Relaxed structures: TaNb6In

In TaNb6In, every Ta atom was replaced by Ti, V or Mo. Each began in the structure of TaNb6In, and the atoms and the lattice relaxed within its symmetry.

TaNb6In (Pm-3), relaxed in SOGGA11 (VASP):
{"group": "Pm-3", "cell": {"a": 5.303}, "sites": [["In", "1b", 0.5, 0.5, 0.5], ["Nb", "6f", 0, 0.5, 0.2406], ["Ta", "1a", 0, 0, 0]]}

TiNb6In (Pm-3), relaxed in PBEsol (our DFT code):
{"group": "Pm-3", "cell": {"a": 5.225}, "sites": [["In", "1b", 0.5, 0.5, 0.5], ["Nb", "6f", 0, 0.5, 0.2436], ["Ti", "1a", 0, 0, 0]]}

TiNb6In (Pm-3), relaxed in SOGGA11 (VASP):
{"group": "Pm-3", "cell": {"a": 5.29}, "sites": [["In", "1b", 0.5, 0.5, 0.5], ["Nb", "6f", 0, 0.5, 0.241], ["Ti", "1a", 0, 0, 0]]}

VNb6In (Pm-3), relaxed in PBEsol (our DFT code):
{"group": "Pm-3", "cell": {"a": 5.188}, "sites": [["In", "1b", 0.5, 0.5, 0.5], ["Nb", "6f", 0, 0.5, 0.2406], ["V", "1a", 0, 0, 0]]}

VNb6In (Pm-3), relaxed in SOGGA11 (VASP):
{"group": "Pm-3", "cell": {"a": 5.25}, "sites": [["In", "1b", 0.5, 0.5, 0.5], ["Nb", "6f", 0, 0.5, 0.2382], ["V", "1a", 0, 0, 0]]}

MoNb6In (Pm-3), relaxed in PBEsol (our DFT code):
{"group": "Pm-3", "cell": {"a": 5.207}, "sites": [["In", "1b", 0.5, 0.5, 0.5], ["Mo", "1a", 0, 0, 0], ["Nb", "6f", 0, 0.5, 0.2409]]}

MoNb6In (Pm-3), relaxed in SOGGA11 (VASP):
{"group": "Pm-3", "cell": {"a": 5.254}, "sites": [["In", "1b", 0.5, 0.5, 0.5], ["Mo", "1a", 0, 0, 0], ["Nb", "6f", 0, 0.5, 0.2379]]}
